Computed properties of ZrHfInC (P-6m2)

This crystal was built from ZrTiInC (P-6m2; itself made from Ti2AlC by substitution) by replacing Ti by Hf.

We optimised the atoms and lattice with plane-wave r2SCAN in VASP, keeping the symmetry. For comparison we relaxed it with PBEsol (GPAW) and the machine-learned potential PET-OMat-S.

Computing times, on virtual CPUs of a shared server
Method | k-points | One run
r2SCAN (VASP) | 13×13×3 | not given
PBEsol (GPAW) | 13×13×3 | 2.3 min on 2 CPUs
LAK (VASP) | 13×13×3 | not given
PET-OMat-S | n/a | under 1 s on 1 CPU
One run is the wall time to compute the 8-atom cell from scratch, at fixed geometry with those k-points, plus any analysis of its bands, orbitals and charges, which differs between methods.

The density of states is a broadened average over interpolated bands, and can be 20% or more from the value at the Fermi level itself. The formation energy's elemental references include diamond-cubic C.

The crystal is hexagonal (P-6m2). Its primitive cell in JSON:
{"lattice_angstrom": [[3.336, 0.0, 0.0], [-1.668, 2.889, 0.0], [0.0, 0.0, 14.9179]], "species": ["C", "C", "Hf", "Hf", "Zr", "Zr", "In", "In"], "fractional": [[0.0, 0.0, 0.7455], [0.0, 0.0, 0.2545], [0.6667, 0.3333, 0.3336], [0.6667, 0.3333, 0.6664], [0.3333, 0.6667, 0.8306], [0.3333, 0.6667, 0.1694], [0.3333, 0.6667, 0.5], [0.6667, 0.3333, 0.0]]}

Property | r2SCAN | PBEsol | PET-OMat-S
Formation energy (eV/atom) | −0.869 | −0.791 | −0.744
Volume per atom (Å³) | 17.97 | 17.54 | 18.15
Bulk modulus (GPa) | n/a | n/a | 117
Density of states at E_F (states/eV per atom) | 0.25 | 0.26 | n/a

It has no band gap in r2SCAN, and the states at the Fermi level are mainly Zr d and Hf d.

At 0 K, PET-OMat-S finds no imaginary vibration in a supercell of 32 atoms.